Relaxed structures: In3Ga5Sb8

A uniaxial stress strained In3Ga5Sb8 along [001]. Positive strain is tensile. Indices refer to the conventional cell of the ordered crystal (Pm). On the cubic axes of the simpler crystal in which Ga and In aren't told apart, [001] is of the type <332>. The atoms and the rest of the lattice relaxed, so that the only stress is the imposed one.

In3Ga5Sb8 (Pm), -0.5% uniaxial strain along [001], relaxed in PBE:
{"group": "Pm", "cell": {"a": 7.828, "b": 4.514, "c": 14.878, "beta": 100.04}, "sites": [["Ga", "1a", 0.2532, 0, 0.7478], ["Ga", "1a", 0.5008, 0, 0.5006], ["Ga", "1a", 0.7482, 0, 0.2522], ["Ga", "1b", 0.0002, 0.5, 0.5002], ["Ga", "1b", 0.5, 0.5, 0.0003], ["In", "1a", 0.9978, 0, 0.0001], ["In", "1b", 0.2514, 0.5, 0.2541], ["In", "1b", 0.7464, 0.5, 0.7468], ["Sb", "1a", 0.1885, 0, 0.5609], ["Sb", "1a", 0.4507, 0, 0.3189], ["Sb", "1a", 0.6757, 0, 0.0655], ["Sb", "1a", 0.9492, 0, 0.8075], ["Sb", "1b", 0.1995, 0.5, 0.0621], ["Sb", "1b", 0.4278, 0.5, 0.8143], ["Sb", "1b", 0.6843, 0.5, 0.5543], ["Sb", "1b", 0.9264, 0.5, 0.3146]]}

In3Ga5Sb8 (Pm), +0.5% uniaxial strain along [001], relaxed in PBE:
{"group": "Pm", "cell": {"a": 7.811, "b": 4.506, "c": 15.028, "beta": 100.23}, "sites": [["Ga", "1a", 0.253, 0, 0.7477], ["Ga", "1a", 0.5004, 0, 0.5], ["Ga", "1a", 0.7479, 0, 0.2521], ["Ga", "1b", 0.0001, 0.5, 0.4999], ["Ga", "1b", 0.4999, 0.5, 0.0001], ["In", "1a", 0.9973, 0, 0.9994], ["In", "1b", 0.2508, 0.5, 0.2533], ["In", "1b", 0.7458, 0.5, 0.7461], ["Sb", "1a", 0.1889, 0, 0.5615], ["Sb", "1a", 0.4507, 0, 0.3192], ["Sb", "1a", 0.6763, 0, 0.066], ["Sb", "1a", 0.9493, 0, 0.8079], ["Sb", "1b", 0.1998, 0.5, 0.0624], ["Sb", "1b", 0.4283, 0.5, 0.8148], ["Sb", "1b", 0.6846, 0.5, 0.5547], ["Sb", "1b", 0.9267, 0.5, 0.315]]}

In3Ga5Sb8 (Pm), +1% uniaxial strain along [001], relaxed in PBE:
{"group": "Pm", "cell": {"a": 7.802, "b": 4.503, "c": 15.102, "beta": 100.33}, "sites": [["Ga", "1a", 0.253, 0, 0.7476], ["Ga", "1a", 0.5002, 0, 0.4998], ["Ga", "1a", 0.7477, 0, 0.2521], ["Ga", "1b", 0.0002, 0.5, 0.4997], ["Ga", "1b", 0.4999, 0.5, 0.0001], ["In", "1a", 0.9971, 0, 0.999], ["In", "1b", 0.2506, 0.5, 0.253], ["In", "1b", 0.7456, 0.5, 0.7457], ["Sb", "1a", 0.1891, 0, 0.5617], ["Sb", "1a", 0.4507, 0, 0.3194], ["Sb", "1a", 0.6766, 0, 0.0663], ["Sb", "1a", 0.9493, 0, 0.808], ["Sb", "1b", 0.1998, 0.5, 0.0625], ["Sb", "1b", 0.4286, 0.5, 0.815], ["Sb", "1b", 0.6848, 0.5, 0.5548], ["Sb", "1b", 0.9269, 0.5, 0.3153]]}

In3Ga5Sb8 (Pm), +1% uniaxial strain along [001], other dimensions held, relaxed in PBE:
{"group": "Pm", "cell": {"a": 7.822, "b": 4.51, "c": 15.102, "beta": 100.23}, "sites": [["Ga", "1a", 0.2529, 0, 0.7477], ["Ga", "1a", 0.5003, 0, 0.4998], ["Ga", "1a", 0.7478, 0, 0.2521], ["Ga", "1b", 0.0001, 0.5, 0.4998], ["Ga", "1b", 0.4999, 0.5, 0.0001], ["In", "1a", 0.9973, 0, 0.9992], ["In", "1b", 0.2508, 0.5, 0.2531], ["In", "1b", 0.7457, 0.5, 0.7458], ["Sb", "1a", 0.189, 0, 0.5616], ["Sb", "1a", 0.4507, 0, 0.3193], ["Sb", "1a", 0.6765, 0, 0.0662], ["Sb", "1a", 0.9492, 0, 0.808], ["Sb", "1b", 0.1998, 0.5, 0.0625], ["Sb", "1b", 0.4285, 0.5, 0.8149], ["Sb", "1b", 0.6847, 0.5, 0.5548], ["Sb", "1b", 0.9269, 0.5, 0.3152]]}
